Relaxed structures: Ga4NP2As

A uniaxial stress strained Ga4NP2As along [001]. Positive strain is tensile. Indices refer to the conventional cell of the ordered crystal (Cm). The atoms and the rest of the lattice relaxed, so that the only stress is the imposed one.

Ga4NP2As (Cm), relaxed in r2SCAN (VASP):
{"group": "Cm", "cell": {"a": 12.311, "b": 3.735, "c": 6.466, "beta": 100.49}, "sites": [["As", "2a", 0.064, 0, 0.6878], ["Ga", "2a", 0.0027, 0.5, 0.4568], ["Ga", "2a", 0.0101, 0, 0.0417], ["Ga", "2a", 0.2244, 0.5, 0.2446], ["Ga", "2a", 0.2633, 0, 0.7524], ["N", "2a", 0.0612, 0.5, 0.1886], ["P", "2a", 0.3075, 0, 0.4217], ["P", "2a", 0.3168, 0.5, 0.9564]]}

Ga4NP2As (Cm), relaxed in PBEsol (VASP):
{"group": "Cm", "cell": {"a": 12.282, "b": 3.725, "c": 6.455, "beta": 100.53}, "sites": [["As", "2a", 0.0639, 0, 0.6882], ["Ga", "2a", 0.0028, 0.5, 0.4555], ["Ga", "2a", 0.0101, 0, 0.043], ["Ga", "2a", 0.2237, 0.5, 0.2446], ["Ga", "2a", 0.264, 0, 0.7523], ["N", "2a", 0.061, 0.5, 0.188], ["P", "2a", 0.3078, 0, 0.4211], ["P", "2a", 0.3167, 0.5, 0.9575]]}

Ga4NP2As (Cm), relaxed in SOGGA (VASP):
{"group": "Cm", "cell": {"a": 12.242, "b": 3.712, "c": 6.43, "beta": 100.58}, "sites": [["As", "2a", 0.0638, 0, 0.6884], ["Ga", "2a", 0.0028, 0.5, 0.4549], ["Ga", "2a", 0.0103, 0, 0.0435], ["Ga", "2a", 0.2234, 0.5, 0.2445], ["Ga", "2a", 0.2642, 0, 0.7523], ["N", "2a", 0.0608, 0.5, 0.1873], ["P", "2a", 0.3078, 0, 0.4209], ["P", "2a", 0.3168, 0.5, 0.9581]]}

Ga4NP2As (Cm), -3% uniaxial strain along [001], relaxed in r2SCAN (VASP):
{"group": "Cm", "cell": {"a": 12.382, "b": 3.775, "c": 6.273, "beta": 101.01}, "sites": [["As", "2a", 0.435, 0.5, 0.3132], ["Ga", "2a", 0.2364, 0.5, 0.2447], ["Ga", "2a", 0.2767, 0, 0.7544], ["Ga", "2a", 0.4898, 0.5, 0.958], ["Ga", "2a", 0.4985, 0, 0.5426], ["N", "2a", 0.4388, 0, 0.8134], ["P", "2a", 0.1821, 0, 0.0427], ["P", "2a", 0.1927, 0.5, 0.5809]]}

Ga4NP2As (Cm), -3% uniaxial strain along [001], relaxed in PBEsol (VASP):
{"group": "Cm", "cell": {"a": 12.36, "b": 3.767, "c": 6.261, "beta": 101.09}, "sites": [["As", "2a", 0.4348, 0.5, 0.3128], ["Ga", "2a", 0.2355, 0.5, 0.2449], ["Ga", "2a", 0.2778, 0, 0.7545], ["Ga", "2a", 0.4895, 0.5, 0.9565], ["Ga", "2a", 0.4985, 0, 0.5438], ["N", "2a", 0.4392, 0, 0.814], ["P", "2a", 0.1821, 0, 0.0412], ["P", "2a", 0.1926, 0.5, 0.5822]]}

Ga4NP2As (Cm), -3% uniaxial strain along [001], relaxed in SOGGA (VASP):
{"group": "Cm", "cell": {"a": 12.322, "b": 3.754, "c": 6.238, "beta": 101.18}, "sites": [["As", "2a", 0.4349, 0.5, 0.3129], ["Ga", "2a", 0.2352, 0.5, 0.2446], ["Ga", "2a", 0.2782, 0, 0.7544], ["Ga", "2a", 0.4893, 0.5, 0.9559], ["Ga", "2a", 0.4986, 0, 0.5446], ["N", "2a", 0.4395, 0, 0.8149], ["P", "2a", 0.1818, 0, 0.0403], ["P", "2a", 0.1925, 0.5, 0.5824]]}

Ga4NP2As (Cm), -1.5% uniaxial strain along [001], relaxed in r2SCAN (VASP):
{"group": "Cm", "cell": {"a": 12.346, "b": 3.754, "c": 6.37, "beta": 100.72}, "sites": [["As", "2a", 0.4355, 0.5, 0.3124], ["Ga", "2a", 0.2365, 0.5, 0.2465], ["Ga", "2a", 0.2761, 0, 0.7551], ["Ga", "2a", 0.4899, 0.5, 0.9581], ["Ga", "2a", 0.4978, 0, 0.5426], ["N", "2a", 0.4388, 0, 0.8122], ["P", "2a", 0.1827, 0, 0.0434], ["P", "2a", 0.1925, 0.5, 0.5797]]}

Ga4NP2As (Cm), -1.5% uniaxial strain along [001], relaxed in PBEsol (VASP):
{"group": "Cm", "cell": {"a": 12.321, "b": 3.745, "c": 6.358, "beta": 100.77}, "sites": [["As", "2a", 0.4355, 0.5, 0.3123], ["Ga", "2a", 0.2357, 0.5, 0.2464], ["Ga", "2a", 0.277, 0, 0.755], ["Ga", "2a", 0.4897, 0.5, 0.9569], ["Ga", "2a", 0.4979, 0, 0.5442], ["N", "2a", 0.4391, 0, 0.813], ["P", "2a", 0.1827, 0, 0.0419], ["P", "2a", 0.1924, 0.5, 0.5804]]}

Ga4NP2As (Cm), -1.5% uniaxial strain along [001], relaxed in SOGGA (VASP):
{"group": "Cm", "cell": {"a": 12.282, "b": 3.732, "c": 6.334, "beta": 100.85}, "sites": [["As", "2a", 0.4355, 0.5, 0.3121], ["Ga", "2a", 0.2355, 0.5, 0.2462], ["Ga", "2a", 0.2774, 0, 0.755], ["Ga", "2a", 0.4895, 0.5, 0.9563], ["Ga", "2a", 0.4979, 0, 0.5448], ["N", "2a", 0.4393, 0, 0.8137], ["P", "2a", 0.1825, 0, 0.0411], ["P", "2a", 0.1923, 0.5, 0.5807]]}

Ga4NP2As (Cm), +1.5% uniaxial strain along [001], relaxed in r2SCAN (VASP):
{"group": "Cm", "cell": {"a": 12.276, "b": 3.718, "c": 6.564, "beta": 100.3}, "sites": [["As", "2a", 0.0634, 0, 0.6881], ["Ga", "2a", 0.0033, 0.5, 0.4565], ["Ga", "2a", 0.01, 0, 0.0417], ["Ga", "2a", 0.225, 0.5, 0.2442], ["Ga", "2a", 0.2632, 0, 0.7512], ["N", "2a", 0.0612, 0.5, 0.1894], ["P", "2a", 0.3076, 0, 0.4229], ["P", "2a", 0.3162, 0.5, 0.956]]}

Ga4NP2As (Cm), +1.5% uniaxial strain along [001], relaxed in PBEsol (VASP):
{"group": "Cm", "cell": {"a": 12.242, "b": 3.708, "c": 6.551, "beta": 100.32}, "sites": [["As", "2a", 0.0632, 0, 0.6885], ["Ga", "2a", 0.0035, 0.5, 0.4552], ["Ga", "2a", 0.01, 0, 0.0431], ["Ga", "2a", 0.2245, 0.5, 0.2442], ["Ga", "2a", 0.2638, 0, 0.751], ["N", "2a", 0.061, 0.5, 0.1889], ["P", "2a", 0.3078, 0, 0.4224], ["P", "2a", 0.3161, 0.5, 0.9568]]}

Ga4NP2As (Cm), +1.5% uniaxial strain along [001], relaxed in SOGGA (VASP):
{"group": "Cm", "cell": {"a": 12.201, "b": 3.694, "c": 6.527, "beta": 100.36}, "sites": [["As", "2a", 0.0631, 0, 0.6887], ["Ga", "2a", 0.0036, 0.5, 0.4547], ["Ga", "2a", 0.0102, 0, 0.0436], ["Ga", "2a", 0.2242, 0.5, 0.2441], ["Ga", "2a", 0.264, 0, 0.751], ["N", "2a", 0.0608, 0.5, 0.1882], ["P", "2a", 0.3079, 0, 0.4222], ["P", "2a", 0.3162, 0.5, 0.9574]]}

Ga4NP2As (Cm), +3% uniaxial strain along [001], relaxed in r2SCAN (VASP):
{"group": "Cm", "cell": {"a": 12.239, "b": 3.703, "c": 6.661, "beta": 100.16}, "sites": [["As", "2a", 0.0628, 0, 0.6882], ["Ga", "2a", 0.0039, 0.5, 0.4561], ["Ga", "2a", 0.0099, 0, 0.0423], ["Ga", "2a", 0.2257, 0.5, 0.2438], ["Ga", "2a", 0.2631, 0, 0.75], ["N", "2a", 0.0613, 0.5, 0.1903], ["P", "2a", 0.3076, 0, 0.4239], ["P", "2a", 0.3157, 0.5, 0.9554]]}

Ga4NP2As (Cm), +3% uniaxial strain along [001], relaxed in PBEsol (VASP):
{"group": "Cm", "cell": {"a": 12.205, "b": 3.69, "c": 6.648, "beta": 100.12}, "sites": [["As", "2a", 0.0626, 0, 0.6888], ["Ga", "2a", 0.0041, 0.5, 0.4546], ["Ga", "2a", 0.01, 0, 0.0436], ["Ga", "2a", 0.2251, 0.5, 0.2437], ["Ga", "2a", 0.2636, 0, 0.7498], ["N", "2a", 0.0611, 0.5, 0.1897], ["P", "2a", 0.3079, 0, 0.4235], ["P", "2a", 0.3155, 0.5, 0.9563]]}

Ga4NP2As (Cm), +3% uniaxial strain along [001], relaxed in SOGGA (VASP):
{"group": "Cm", "cell": {"a": 12.163, "b": 3.675, "c": 6.623, "beta": 100.15}, "sites": [["As", "2a", 0.0624, 0, 0.6893], ["Ga", "2a", 0.0042, 0.5, 0.4541], ["Ga", "2a", 0.0102, 0, 0.0443], ["Ga", "2a", 0.2248, 0.5, 0.2434], ["Ga", "2a", 0.2638, 0, 0.7497], ["N", "2a", 0.0609, 0.5, 0.1892], ["P", "2a", 0.308, 0, 0.4234], ["P", "2a", 0.3157, 0.5, 0.9567]]}

Ga4NP2As (Cm), +3% uniaxial strain along [001], other dimensions held, relaxed in r2SCAN (VASP):
{"group": "Cm", "cell": {"a": 12.326, "b": 3.736, "c": 6.661, "beta": 100.8}, "sites": [["As", "2a", 0.0631, 0, 0.6875], ["Ga", "2a", 0.0038, 0.5, 0.4556], ["Ga", "2a", 0.0098, 0, 0.0418], ["Ga", "2a", 0.2255, 0.5, 0.2444], ["Ga", "2a", 0.2631, 0, 0.7505], ["N", "2a", 0.0614, 0.5, 0.1904], ["P", "2a", 0.3076, 0, 0.4239], ["P", "2a", 0.3156, 0.5, 0.9559]]}

Ga4NP2As (Cm), +3% uniaxial strain along [001], other dimensions held, relaxed in PBEsol (VASP):
{"group": "Cm", "cell": {"a": 12.294, "b": 3.725, "c": 6.648, "beta": 100.83}, "sites": [["As", "2a", 0.0629, 0, 0.688], ["Ga", "2a", 0.0042, 0.5, 0.4543], ["Ga", "2a", 0.0098, 0, 0.043], ["Ga", "2a", 0.225, 0.5, 0.2443], ["Ga", "2a", 0.2637, 0, 0.7503], ["N", "2a", 0.0612, 0.5, 0.1899], ["P", "2a", 0.3079, 0, 0.4236], ["P", "2a", 0.3154, 0.5, 0.9567]]}

Ga4NP2As (Cm), +3% uniaxial strain along [001], other dimensions held, relaxed in SOGGA (VASP):
{"group": "Cm", "cell": {"a": 12.254, "b": 3.712, "c": 6.623, "beta": 100.89}, "sites": [["As", "2a", 0.0627, 0, 0.6884], ["Ga", "2a", 0.0042, 0.5, 0.4538], ["Ga", "2a", 0.01, 0, 0.0435], ["Ga", "2a", 0.2247, 0.5, 0.2441], ["Ga", "2a", 0.2639, 0, 0.7502], ["N", "2a", 0.061, 0.5, 0.1893], ["P", "2a", 0.308, 0, 0.4235], ["P", "2a", 0.3155, 0.5, 0.9572]]}
